Orthorhombic Zn2GaIn from first principles

Zn2GaIn was modelled from Zn2GaAl (Pmma) by replacing Al by In.

We optimised the atoms and lattice with plane-wave PBEsol in our DFT code, keeping the symmetry. For comparison we relaxed it with the machine-learned potential MACE-MPA-0.

Computing times, on virtual CPUs of a shared AMD EPYC server
Method | k-points | One run
PBEsol (our DFT code) | 9×9×5 | 40 s on 1 CPU
MS-PBEl (VASP) | 9×9×5 | not given
HSE06 (our DFT code) | 7×7×4 | 48 s on 4 CPUs
HISS (our DFT code) | 7×7×4 | 50 s on 4 CPUs
MACE-MPA-0 | n/a | under 1 s on 1 CPU
One run is the wall time to compute the 8-atom cell from scratch, at fixed geometry with those k-points, plus any analysis of its bands, orbitals and charges, which differs between methods.

A machine-learned potential finds that this structure, once disturbed, distorts and gains at least 27 meV per atom. The density of states is a broadened average over interpolated bands, and can be 20% or more from the value at the Fermi level itself.

The crystal is orthorhombic (Pmma). Its primitive cell in POSCAR format:
Zn2GaIn
1.0
4.1384 0 0
0 4.1013 0
0 0 8.4803
In Zn Ga
2 4 2
Direct
0.75 0.5 0.3624
0.25 0.5 0.6376
0.75 0 0.0988
0.25 0 0.9012
0.75 0.5 0.9011
0.25 0.5 0.0989
0.75 0 0.6795
0.25 0 0.3205

At 0 K, PBEsol finds a vibration that is very soft or unstable. In PBEsol it is unstable against its elements.

Property | Method and value
Formation energy (eV/atom) | PBEsol gives 0.072, MACE-MPA-0 gives 0.051
Volume per atom (Å³) | PBEsol gives 17.99, MACE-MPA-0 gives 19.27
Density of states at E_F (states/eV per atom) | PBEsol gives 0.34
Highest phonon at Γ (cm⁻¹) | PBEsol gives 164, MACE-MPA-0 gives 141

It has no band gap in PBEsol. It has none in HSE06 or HISS either. r2SCAN in the program VASP has no result, as it relaxes the crystal to another structure.